Magnetic moments of Rb4MnBi2 (C2221)

The starting structure is that of K4ZnBi2 (C2221), with Zn replaced by Mn, and K replaced by Rb.

VASP relaxed the atoms and the lattice in PBE, with PBE PAW potentials (Mn_pv, Rb_sv, Bi), a 520 eV cutoff, Gaussian smearing of 0.1 eV and 5×5×2 k-points along the computed cell's own vectors. The spins are collinear and spin–orbit coupling is left out, so no moment has an orbital part. An atom's moment is the part within a sphere round it, so the atoms' moments needn't add up to the cell's. In a test, such moments on V to Ni lay typically 0.2 to 0.4 μB from measured ordered moments. In a test, a search of spin orders like the one below ended with antiparallel spins for three in four known antiferromagnets, and with parallel ones for seven in eight ferromagnets.

Computing times, on virtual CPUs of a shared server
Method | k-points | Work | Runs | Total CPU time
PBE (VASP) | 5×5×2 | 1 cell of 14 atoms, relaxed | 16 | 14 h
A total includes any relaxation, mostly from another method's geometry, and further runs for band edges, spin states, other properties or references, whose cells and meshes can differ.

The PBE formation energy is against the pure elements, each relaxed by the same method, and has no fitted corrections. In a test on known compounds, such values lay typically 0.05 eV per atom from measured enthalpies, and over 0.18 in one case of ten. It doesn't show whether the crystal is stable against other compounds.

The crystal is orthorhombic (C2221). Its 14-atom cell in JSON:
{"lattice_angstrom": [[3.4164, -5.4641, 0.0], [3.4164, 5.4641, 0.0], [0.0, 0.0, 18.148]], "species": ["Mn", "Mn", "Rb", "Rb", "Rb", "Rb", "Rb", "Rb", "Rb", "Rb", "Bi", "Bi", "Bi", "Bi"], "fractional": [[0.8538, 0.1462, 0.75], [0.1462, 0.8538, 0.25], [0.0546, 0.7313, 0.6017], [0.7313, 0.0546, 0.3983], [0.9454, 0.2687, 0.1017], [0.2687, 0.9454, 0.8983], [0.3811, 0.3811, 0.5], [0.6189, 0.6189, 0.0], [0.5058, 0.4942, 0.75], [0.4942, 0.5058, 0.25], [0.6972, 0.0657, 0.6118], [0.0657, 0.6972, 0.3882], [0.3028, 0.9343, 0.1118], [0.9343, 0.3028, 0.8882]]}

Spin moments in μB, in the same order of atoms:
PBE: 4.17 −4.17 0.00 0.00 0.00 0.00 0.00 0.00 0.01 −0.01 0.02 −0.02 −0.02 0.02

Property | Method and value
Net spin moment of the 14-atom cell | PBE gives 0.00 μB
Formation energy | PBE gives −0.123 eV/atom
Volume | PBE gives 48.40 Å³ per atom

In PBE the state given has antiparallel spins that cancel, and no gap or one of under 0.1 eV. Its spins started with sizes of 4 μB on Mn. The crystal was first relaxed from a start with parallel spins, and two other patterns of signs were then tried at that geometry. The lower lay 3 meV per atom of Mn below the first state, so it was relaxed in its turn and is the one given. The first had parallel spins, with a net moment of 9.91 μB for this cell. So small a difference leaves the true order open. The relaxation kept the symmetry of the atoms and their starting spins. Any distortions of under 0.02 Å were then averaged out.